Ti2Ga3B (Imm2)

Ti2Ga3B was modelled from TiB2 (P6/mmm) by replacing 75% of the B by Ga in an ordered pattern.

The geometry is from r2SCAN (our DFT code, 500 eV cutoff) under symmetry constraints. Single-point runs followed with RPA@r2SCAN (VASP). Values from PBEsol (our DFT code) and the machine-learned potential PET-OMat-S follow a separate relaxation.

Computing times, on virtual CPUs of a shared AMD EPYC server
Method | k-points | One run
r2SCAN (our DFT code) | 19×19×19 | 3.9 min on 2 CPUs
PBEsol (our DFT code) | 19×19×19 | 2.1 min on 2 CPUs
MS0 (VASP) | 19×19×19 | not given
r2SCAN+D3(BJ) (our DFT code) | 19×19×19 | 1.9 min on 2 CPUs
RPA@r2SCAN (VASP) | n/a | not given
PET-OMat-S | n/a | under 1 s on 1 CPU
One run is the wall time to compute the 6-atom cell from scratch, at fixed geometry with those k-points, plus any analysis of its bands, orbitals and charges, which differs between methods. The RPA's time for a cell covers about twenty starts of its program, on the primitive cell and several k-meshes, which count as one run.

A machine-learned potential finds that this structure, once disturbed, distorts and gains at least 103 meV per atom. The RPA's numerical error is about 5 meV per atom in a crystal with a clear gap and 15 in one without, or at times three times that, so it doesn't resolve smaller differences. The density of states is a broadened average over interpolated bands, and can be 20% or more from the value at the Fermi level itself. The k-mesh alone changes the proportions of a cell here by 10.9%, so axial ratios and single lattice constants are uncertain by about that much.

data_Ti2Ga3B
_symmetry_space_group_name_H-M 'Imm2'
_symmetry_Int_Tables_number 44
_cell_length_a 3.78
_cell_length_b 6.815
_cell_length_c 6.57
_cell_angle_alpha 90
_cell_angle_beta 90
_cell_angle_gamma 90
loop_
_atom_site_label
_atom_site_fract_x
_atom_site_fract_y
_atom_site_fract_z
Ga1 0 0.5 0.3642
Ga2 0 0 0.3069
Ga3 0 0 0.6607
B1 0.5 0 0.1776
Ti1 0 0.2553 0.9953

Property | r2SCAN | PBEsol | RPA@r2SCAN | PET-OMat-S
Formation energy (eV/atom) | −0.226 | −0.231 | −0.192 | −0.161
Volume per atom (Å³) | 14.10 | 13.81 | n/a | 14.43
Density of states within 0.4 eV of E_F (states/eV per atom) | 0.30 | 0.34 | n/a | n/a

It has no band gap in r2SCAN, and the states at the Fermi level are mainly Ti d.

At 0 K, r2SCAN finds it unstable, with imaginary vibration at the zone centre (down to 124i cm⁻¹).